Relaxed structures: BSF

One point defect at a time was put into BSF: B vacancy; F vacancy; S interstitial. The perfect cell has 24 atoms. Its lattice was held, and the atoms relaxed.

BSF (P21/m), relaxed in r2SCAN+D3(BJ) (our DFT code):
{"group": "P2_1/m", "cell": {"a": 4.938, "b": 3.069, "c": 5.999, "beta": 94.38}, "sites": [["B", "2e", 0.0295, 0.75, 0.3308], ["F", "2e", 0.1887, 0.75, 0.1607], ["S", "2e", 0.2115, 0.75, 0.6418]]}

BSF (P21/m), relaxed in rVV10 (our DFT code):
{"group": "P2_1/m", "cell": {"a": 4.87, "b": 3.096, "c": 5.978, "beta": 92.48}, "sites": [["B", "2e", 0.0355, 0.75, 0.3288], ["F", "2e", 0.2042, 0.75, 0.1549], ["S", "2e", 0.2109, 0.75, 0.6415]]}

A neutral B vacancy in BSF (P21/m), 24-atom cell, spin-polarized, relaxed in r2SCAN+D3(BJ) (our DFT code):
23
Lattice="-4.3652 0 -6.0651 5.5082 0 -5.8775 4.9367 -6.1373 0.0938" pbc="T T T"
F 1.987 -0.649 -11.06
B 1.111 -0.678 -10.053
S 4.78 -5.364 -9.728
S 1.808 -3.836 -8.194
S 1.798 -0.751 -8.185
B 0.592 -2.294 -8.086
B 5.462 -5.381 -7.952
B 5.462 -2.291 -7.952
S 6.695 -3.836 -7.692
F -0.305 -2.308 -7.097
F 4.607 -5.39 -6.911
F 4.607 -2.282 -6.911
F 1.415 -0.886 -5.088
F 6.386 -3.836 -5.002
B 0.54 -0.856 -4.081
B 5.49 -3.836 -4.005
S 4.295 -5.393 -3.895
S -0.728 -2.308 -3.851
S 4.295 -2.279 -3.895
F 1.858 -3.836 -3.279
S 1.227 -0.783 -2.213
B 4.957 -5.378 -2.021
F 4.06 -5.364 -1.032

A neutral B vacancy in BSF (P21/m), 24-atom cell, spin-polarized, relaxed in rVV10 (our DFT code):
23
Lattice="-4.3984 0 -6.1316 5.3362 0 -5.788 4.8673 -6.1919 0.1718" pbc="T T T"
F 1.862 -0.655 -11.054
B 0.97 -0.687 -10.038
S 4.546 -5.44 -9.648
S 1.666 -3.87 -8.153
S 1.649 -0.757 -8.153
B 0.441 -2.315 -8.053
B 5.22 -5.436 -7.861
B 5.22 -2.304 -7.861
S 6.467 -3.87 -7.609
F -0.474 -2.328 -7.055
F 4.354 -5.435 -6.806
F 4.354 -2.305 -6.806
F 1.393 -0.893 -5.094
F 6.309 -3.87 -4.922
B 0.501 -0.861 -4.078
B 5.395 -3.87 -3.916
S -0.79 -2.3 -3.86
S 4.187 -5.432 -3.814
S 4.187 -2.308 -3.814
F 1.77 -3.87 -3.344
S 1.18 -0.791 -2.193
B 4.839 -5.425 -1.921
F 3.925 -5.412 -0.924

A neutral B vacancy in BSF (P21/m), 24-atom cell, spin-polarized, relaxed in HSE06+D3 (VASP) (doubtful):
23
Lattice="-4.4089 0 -5.9907 5.8859 0 -6.0375 5.1474 -6.1108 -0.0234" pbc="T T T"
F 2.328 -0.692 -11.07
B 1.409 -0.682 -10.094
S 5.309 -5.349 -9.966
B 5.903 -5.354 -8.18
S 1.993 -3.819 -8.215
B 0.779 -2.282 -8.169
B 5.903 -2.284 -8.18
S 2.006 -0.764 -8.217
S 7.127 -3.819 -7.838
F 5.002 -5.337 -7.168
F -0.16 -2.288 -7.21
F 5.002 -2.301 -7.168
F 6.749 -3.819 -5.064
F 1.59 -0.836 -5.056
S 4.602 -5.365 -4.054
B 5.811 -3.819 -4.103
S 4.602 -2.273 -4.054
B 0.67 -0.846 -4.08
S -0.577 -2.289 -3.929
F 2.063 -3.819 -3.168
B 5.188 -5.357 -2.178
S 1.267 -0.764 -2.203
F 4.249 -5.351 -1.219

A neutral F vacancy in BSF (P21/m), 24-atom cell, spin-polarized, relaxed in r2SCAN+D3(BJ) (our DFT code):
23
Lattice="-4.3652 0 -6.0651 5.5082 0 -5.8775 4.9367 -6.1373 0.0938" pbc="T T T"
F 1.994 -0.751 -10.973
B 1.109 -0.76 -9.976
S 4.827 -5.371 -9.729
S 1.802 -3.836 -8.06
S 1.82 -0.77 -8.097
S 6.754 -3.836 -8.005
B 0.603 -2.296 -7.954
B 5.55 -5.379 -7.853
B 5.55 -2.293 -7.853
F -0.29 -2.281 -6.963
F 4.67 -5.368 -6.85
F 4.671 -2.303 -6.85
F 1.423 -0.783 -5.002
F 6.378 -3.836 -4.875
B 0.538 -0.774 -4.004
B 0.44 -3.836 -3.915
B 5.475 -3.836 -3.893
S -0.681 -2.3 -3.851
S 4.27 -5.371 -3.772
S 4.27 -2.301 -3.772
S 1.249 -0.764 -2.126
B 4.968 -5.376 -1.889
F 4.076 -5.391 -0.897

A neutral F vacancy in BSF (P21/m), 24-atom cell, spin-polarized, relaxed in rVV10 (our DFT code):
23
Lattice="-4.3984 0 -6.1316 5.3362 0 -5.788 4.8673 -6.1919 0.1718" pbc="T T T"
F 1.876 -0.758 -10.97
B 0.971 -0.768 -9.966
S 4.612 -5.417 -9.651
S 1.667 -0.778 -8.069
S 1.644 -3.87 -8.023
S 6.534 -3.87 -7.904
B 0.439 -2.315 -7.931
B 5.321 -5.427 -7.755
B 5.321 -2.313 -7.754
F -0.476 -2.296 -6.935
F 4.422 -5.414 -6.745
F 4.423 -2.326 -6.744
F 1.407 -0.791 -5.01
F 6.294 -3.87 -4.8
B 0.502 -0.78 -4.006
B 0.397 -3.87 -3.916
S -0.724 -2.323 -3.862
B 5.369 -3.87 -3.814
S 4.156 -5.418 -3.703
S 4.157 -2.322 -3.703
S 1.198 -0.769 -2.109
B 4.837 -5.424 -1.799
F 3.922 -5.444 -0.803

A neutral F vacancy in BSF (P21/m), 24-atom cell, spin-polarized, relaxed in HSE06+D3 (VASP):
23
Lattice="-4.4089 0 -5.9907 5.8859 0 -6.0375 5.1474 -6.1108 -0.0234" pbc="T T T"
F 2.342 -0.728 -10.97
B 1.406 -0.75 -10.009
S 5.326 -5.351 -9.938
B 5.961 -5.356 -8.05
S 2.009 -3.819 -8.088
S 7.163 -3.819 -8.145
B 5.96 -2.283 -8.05
S 2.022 -0.766 -8.118
B 0.811 -2.287 -8.043
F 5.034 -5.348 -7.08
F -0.133 -2.276 -7.089
F 5.034 -2.292 -7.08
F 1.601 -0.8 -4.957
F 6.78 -3.82 -4.948
B 5.826 -3.819 -4.005
B 0.665 -0.778 -3.996
S 4.62 -5.346 -3.948
B 0.55 -3.819 -3.913
S -0.561 -2.288 -3.9
S 4.622 -2.292 -3.948
B 5.219 -5.351 -2.052
S 1.283 -0.762 -2.105
F 4.275 -5.361 -1.098

A neutral S interstitial in BSF (P21/m), 24-atom cell, relaxed in r2SCAN+D3(BJ) (our DFT code):
25
Lattice="-4.3652 0 -6.0651 5.5082 0 -5.8775 4.9367 -6.1373 0.0938" pbc="T T T"
F 2.075 -0.686 -10.719
B 0.945 -0.8 -9.992
S 4.864 -5.232 -9.753
B 5.681 -5.094 -7.964
S 1.466 -3.871 -7.964
S 1.582 -0.726 -7.971
B 0.08 -3.088 -7.092
F 5.006 -2.314 -7.031
S -0.126 -1.344 -7.016
F 4.851 -4.837 -6.939
F -0.837 -3.75 -6.412
F 1.534 -3.929 -5.168
F 1.762 -0.561 -5.049
F 6.512 -3.638 -4.628
S 4.15 -2.224 -4.223
B 0.688 -3.82 -4.137
B 0.796 -0.64 -4.136
S 4.383 -5.362 -4.007
B 5.335 -3.632 -3.987
S -0.41 -2.204 -3.997
S 1.54 -3.791 -2.375
S 1.441 -0.676 -2.268
B 0.35 -2.25 -2.166
B 4.919 -5.567 -2.107
F 3.938 -5.913 -1.267

A neutral S interstitial in BSF (P21/m), 24-atom cell, relaxed in rVV10 (our DFT code):
25
Lattice="-4.3984 0 -6.1316 5.3362 0 -5.788 4.8673 -6.1919 0.1718" pbc="T T T"
F 1.945 -0.711 -10.752
B 0.807 -0.812 -10.003
S 4.655 -5.283 -9.686
S 1.463 -0.716 -7.966
B 5.45 -5.143 -7.874
S 1.34 -3.907 -7.942
B -0.052 -3.102 -7.077
S -0.26 -1.354 -6.984
F 4.715 -2.336 -6.937
F 4.586 -4.9 -6.85
F -0.989 -3.765 -6.39
F 1.529 -3.951 -5.162
F 1.713 -0.557 -5.053
F 6.389 -3.695 -4.578
B 0.655 -3.849 -4.131
S 4.03 -2.244 -4.145
B 0.737 -0.647 -4.125
S -0.468 -2.228 -3.996
S 4.242 -5.414 -3.904
B 5.206 -3.673 -3.911
S 1.474 -3.815 -2.341
B 0.269 -2.27 -2.151
S 1.382 -0.69 -2.243
B 4.803 -5.611 -1.995
F 3.818 -5.952 -1.128

A neutral S interstitial in BSF (P21/m), 24-atom cell, relaxed in HSE06+D3 (VASP):
25
Lattice="-4.4089 0 -5.9907 5.8859 0 -6.0375 5.1474 -6.1108 -0.0234" pbc="T T T"
F 2.484 -0.67 -10.639
S 5.391 -5.226 -10.007
B 1.289 -0.793 -10.008
B 6.059 -5.07 -8.18
S 1.667 -3.868 -7.98
S 1.759 -0.701 -7.973
F 5.298 -2.294 -7.284
F 5.147 -4.817 -7.216
B 0.261 -3.068 -7.169
S 0.021 -1.33 -7.121
F -0.662 -3.74 -6.503
F 1.719 -3.872 -5.133
F 1.959 -0.66 -5.003
F 6.983 -3.613 -4.629
S 4.58 -2.219 -4.404
S 4.799 -5.323 -4.22
B 0.811 -3.791 -4.144
B 5.75 -3.611 -4.08
S -0.299 -2.192 -4.066
B 0.94 -0.67 -4.135
B 5.156 -5.535 -2.306
S 1.537 -3.758 -2.334
B 0.335 -2.239 -2.207
S 1.448 -0.689 -2.231
F 4.086 -5.869 -1.565
